Relaxed structures: NiPt3Al8

In NiPt3Al8, every Pt atom was replaced by Cu, Rh or Au. Each began in the structure of NiPt3Al8, and the atoms and the lattice relaxed within its symmetry.

NiPt3Al8 (Pm-3m), relaxed in LDA (VASP):
{"group": "Pm-3m", "cell": {"a": 5.798}, "sites": [["Al", "8g", 0.2421, 0.2421, 0.2421], ["Ni", "1a", 0, 0, 0], ["Pt", "3c", 0, 0.5, 0.5]]}

NiPt3Al8 (Pm-3m), relaxed in MS-B86bl (VASP):
{"group": "Pm-3m", "cell": {"a": 5.857}, "sites": [["Al", "8g", 0.2429, 0.2429, 0.2429], ["Ni", "1a", 0, 0, 0], ["Pt", "3c", 0, 0.5, 0.5]]}

NiPt3Al8 (Pm-3m), relaxed in optB88-vdW (SIESTA):
{"group": "Pm-3m", "cell": {"a": 5.922}, "sites": [["Al", "8g", 0.242, 0.242, 0.242], ["Ni", "1a", 0, 0, 0], ["Pt", "3c", 0, 0.5, 0.5]]}

Cu3NiAl8 (Pm-3m), relaxed in PBEsol (our DFT code):
{"group": "Pm-3m", "cell": {"a": 5.703}, "sites": [["Al", "8g", 0.2457, 0.2457, 0.2457], ["Cu", "3c", 0, 0.5, 0.5], ["Ni", "1a", 0, 0, 0]]}

Cu3NiAl8 (Pm-3m), relaxed in LDA (VASP):
{"group": "Pm-3m", "cell": {"a": 5.658}, "sites": [["Al", "8g", 0.2457, 0.2457, 0.2457], ["Cu", "3c", 0, 0.5, 0.5], ["Ni", "1a", 0, 0, 0]]}

Cu3NiAl8 (Pm-3m), relaxed in MS-B86bl (VASP):
{"group": "Pm-3m", "cell": {"a": 5.733}, "sites": [["Al", "8g", 0.2456, 0.2456, 0.2456], ["Cu", "3c", 0, 0.5, 0.5], ["Ni", "1a", 0, 0, 0]]}

Cu3NiAl8 (Pm-3m), relaxed in r2SCAN+rVV10 (our DFT code):
{"group": "Pm-3m", "cell": {"a": 5.7}, "sites": [["Al", "8g", 0.2456, 0.2456, 0.2456], ["Cu", "3c", 0, 0.5, 0.5], ["Ni", "1a", 0, 0, 0]]}

Cu3NiAl8 (Pm-3m), relaxed in HSE06 (our DFT code):
{"group": "Pm-3m", "cell": {"a": 5.732}, "sites": [["Al", "8g", 0.2448, 0.2448, 0.2448], ["Cu", "3c", 0, 0.5, 0.5], ["Ni", "1a", 0, 0, 0]]}

NiRh3Al8 (Pm-3m), relaxed in LDA (VASP):
{"group": "Pm-3m", "cell": {"a": 5.739}, "sites": [["Al", "8g", 0.2454, 0.2454, 0.2454], ["Ni", "1a", 0, 0, 0], ["Rh", "3c", 0, 0.5, 0.5]]}

NiRh3Al8 (Pm-3m), relaxed in MS-B86bl (VASP):
{"group": "Pm-3m", "cell": {"a": 5.806}, "sites": [["Al", "8g", 0.2458, 0.2458, 0.2458], ["Ni", "1a", 0, 0, 0], ["Rh", "3c", 0, 0.5, 0.5]]}

NiRh3Al8 (Pm-3m), relaxed in r2SCAN+rVV10 (our DFT code):
{"group": "Pm-3m", "cell": {"a": 5.773}, "sites": [["Al", "8g", 0.2455, 0.2455, 0.2455], ["Ni", "1a", 0, 0, 0], ["Rh", "3c", 0, 0.5, 0.5]]}

NiRh3Al8 (Pm-3m), relaxed in HSE06 (our DFT code):
{"group": "Pm-3m", "cell": {"a": 5.778}, "sites": [["Al", "8g", 0.2459, 0.2459, 0.2459], ["Ni", "1a", 0, 0, 0], ["Rh", "3c", 0, 0.5, 0.5]]}

NiAu3Al8 (Pm-3m), relaxed in PBEsol (our DFT code):
{"group": "Pm-3m", "cell": {"a": 5.913}, "sites": [["Al", "8g", 0.2376, 0.2376, 0.2376], ["Au", "3c", 0, 0.5, 0.5], ["Ni", "1a", 0, 0, 0]]}

NiAu3Al8 (Pm-3m), relaxed in LDA (VASP):
{"group": "Pm-3m", "cell": {"a": 5.874}, "sites": [["Al", "8g", 0.2375, 0.2375, 0.2375], ["Au", "3c", 0, 0.5, 0.5], ["Ni", "1a", 0, 0, 0]]}

NiAu3Al8 (Pm-3m), relaxed in MS-B86bl (VASP):
{"group": "Pm-3m", "cell": {"a": 5.938}, "sites": [["Al", "8g", 0.2381, 0.2381, 0.2381], ["Au", "3c", 0, 0.5, 0.5], ["Ni", "1a", 0, 0, 0]]}

NiAu3Al8 (Pm-3m), relaxed in r2SCAN+rVV10 (our DFT code):
{"group": "Pm-3m", "cell": {"a": 5.908}, "sites": [["Al", "8g", 0.2374, 0.2374, 0.2374], ["Au", "3c", 0, 0.5, 0.5], ["Ni", "1a", 0, 0, 0]]}

NiAu3Al8 (Pm-3m), relaxed in HSE06 (our DFT code):
{"group": "Pm-3m", "cell": {"a": 5.927}, "sites": [["Al", "8g", 0.2372, 0.2372, 0.2372], ["Au", "3c", 0, 0.5, 0.5], ["Ni", "1a", 0, 0, 0]]}

NiAu3Al8 (Pm-3m), relaxed in optB88-vdW (SIESTA):
{"group": "Pm-3m", "cell": {"a": 6.002}, "sites": [["Al", "8g", 0.2371, 0.2371, 0.2371], ["Au", "3c", 0, 0.5, 0.5], ["Ni", "1a", 0, 0, 0]]}

Cu3NiAl8 (Pm-3m), held on the lattice of NiPt3Al8, relaxed in r2SCAN (our DFT code):
{"group": "Pm-3m", "cell": {"a": 5.84}, "sites": [["Al", "8g", 0.2447, 0.2447, 0.2447], ["Cu", "3c", 0, 0.5, 0.5], ["Ni", "1a", 0, 0, 0]]}

Cu3NiAl8 (Pm-3m), held on the lattice of NiPt3Al8, relaxed in PBEsol (our DFT code):
{"group": "Pm-3m", "cell": {"a": 5.832}, "sites": [["Al", "8g", 0.2449, 0.2449, 0.2449], ["Cu", "3c", 0, 0.5, 0.5], ["Ni", "1a", 0, 0, 0]]}

Cu3NiAl8 (Pm-3m), held on the lattice of NiPt3Al8, relaxed in LDA (VASP):
{"group": "Pm-3m", "cell": {"a": 5.798}, "sites": [["Al", "8g", 0.2448, 0.2448, 0.2448], ["Cu", "3c", 0, 0.5, 0.5], ["Ni", "1a", 0, 0, 0]]}

Cu3NiAl8 (Pm-3m), held on the lattice of NiPt3Al8, relaxed in MS-B86bl (VASP):
{"group": "Pm-3m", "cell": {"a": 5.858}, "sites": [["Al", "8g", 0.2448, 0.2448, 0.2448], ["Cu", "3c", 0, 0.5, 0.5], ["Ni", "1a", 0, 0, 0]]}

Cu3NiAl8 (Pm-3m), held on the lattice of NiPt3Al8, relaxed in r2SCAN+rVV10 (our DFT code):
{"group": "Pm-3m", "cell": {"a": 5.828}, "sites": [["Al", "8g", 0.2448, 0.2448, 0.2448], ["Cu", "3c", 0, 0.5, 0.5], ["Ni", "1a", 0, 0, 0]]}

Cu3NiAl8 (Pm-3m), held on the lattice of NiPt3Al8, relaxed in HSE06 (our DFT code):
{"group": "Pm-3m", "cell": {"a": 5.841}, "sites": [["Al", "8g", 0.2439, 0.2439, 0.2439], ["Cu", "3c", 0, 0.5, 0.5], ["Ni", "1a", 0, 0, 0]]}
